Relaxed structures: NbCo4Pt

In NbCo4Pt, every Nb atom was replaced by Fe, Mo or W. Each began in the structure of NbCo4Pt, and the atoms and the lattice relaxed within its symmetry.

NbCo4Pt (F-43m), spin-polarized, relaxed in TM (VASP):
{"group": "F-43m", "cell": {"a": 6.649}, "sites": [["Co", "16e", 0.1251, 0.1251, 0.3749], ["Nb", "4a", 0, 0, 0], ["Pt", "4d", 0.25, 0.25, 0.75]]}

NbCo4Pt (F-43m), spin-polarized, relaxed in HSE06 (our DFT code) (doubtful):
{"group": "F-43m", "cell": {"a": 6.816}, "sites": [["Co", "16e", 0.1288, 0.1288, 0.3712], ["Nb", "4a", 0, 0, 0], ["Pt", "4d", 0.25, 0.25, 0.75]]}

FeCo4Pt (F-43m), spin-polarized, relaxed in r2SCAN (our DFT code):
{"group": "F-43m", "cell": {"a": 6.602}, "sites": [["Co", "16e", 0.1255, 0.1255, 0.6255], ["Fe", "4a", 0, 0, 0], ["Pt", "4c", 0.25, 0.25, 0.25]]}

FeCo4Pt (F-43m), spin-polarized, relaxed in TM (VASP):
{"group": "F-43m", "cell": {"a": 6.555}, "sites": [["Co", "16e", 0.1255, 0.1255, 0.6255], ["Fe", "4a", 0, 0, 0], ["Pt", "4c", 0.25, 0.25, 0.25]]}

FeCo4Pt (F-43m), spin-polarized, relaxed in HSE06 (our DFT code):
{"group": "F-43m", "cell": {"a": 6.739}, "sites": [["Co", "16e", 0.1278, 0.1278, 0.3722], ["Fe", "4a", 0, 0, 0], ["Pt", "4d", 0.25, 0.25, 0.75]]}

MoCo4Pt (F-43m), spin-polarized, relaxed in TM (VASP) (doubtful):
{"group": "F-43m", "cell": {"a": 6.598}, "sites": [["Co", "16e", 0.1251, 0.1251, 0.3749], ["Mo", "4a", 0, 0, 0], ["Pt", "4d", 0.25, 0.25, 0.75]]}

WCo4Pt (F-43m), spin-polarized, relaxed in TM (VASP) (doubtful):
{"group": "F-43m", "cell": {"a": 6.584}, "sites": [["Co", "16e", 0.1251, 0.1251, 0.3749], ["Pt", "4d", 0.25, 0.25, 0.75], ["W", "4a", 0, 0, 0]]}

FeCo4Pt (F-43m), held on the lattice of NbCo4Pt, spin-polarized, relaxed in PBEsol (our DFT code):
{"group": "F-43m", "cell": {"a": 6.613}, "sites": [["Co", "16e", 0.125, 0.125, 0.375], ["Fe", "4a", 0, 0, 0], ["Pt", "4d", 0.25, 0.25, 0.75]]}

FeCo4Pt (F-43m), held on the lattice of NbCo4Pt, spin-polarized, relaxed in r2SCAN (our DFT code):
{"group": "F-43m", "cell": {"a": 6.708}, "sites": [["Co", "16e", 0.1256, 0.1256, 0.6256], ["Fe", "4a", 0, 0, 0], ["Pt", "4c", 0.25, 0.25, 0.25]]}

FeCo4Pt (F-43m), held on the lattice of NbCo4Pt, spin-polarized, relaxed in TM (VASP):
{"group": "F-43m", "cell": {"a": 6.649}, "sites": [["Co", "16e", 0.1256, 0.1256, 0.3744], ["Fe", "4a", 0, 0, 0], ["Pt", "4d", 0.25, 0.25, 0.75]]}

FeCo4Pt (F-43m), held on the lattice of NbCo4Pt, spin-polarized, relaxed in HSE06 (our DFT code):
{"group": "F-43m", "cell": {"a": 6.816}, "sites": [["Co", "16e", 0.1278, 0.1278, 0.3722], ["Fe", "4a", 0, 0, 0], ["Pt", "4d", 0.25, 0.25, 0.75]]}
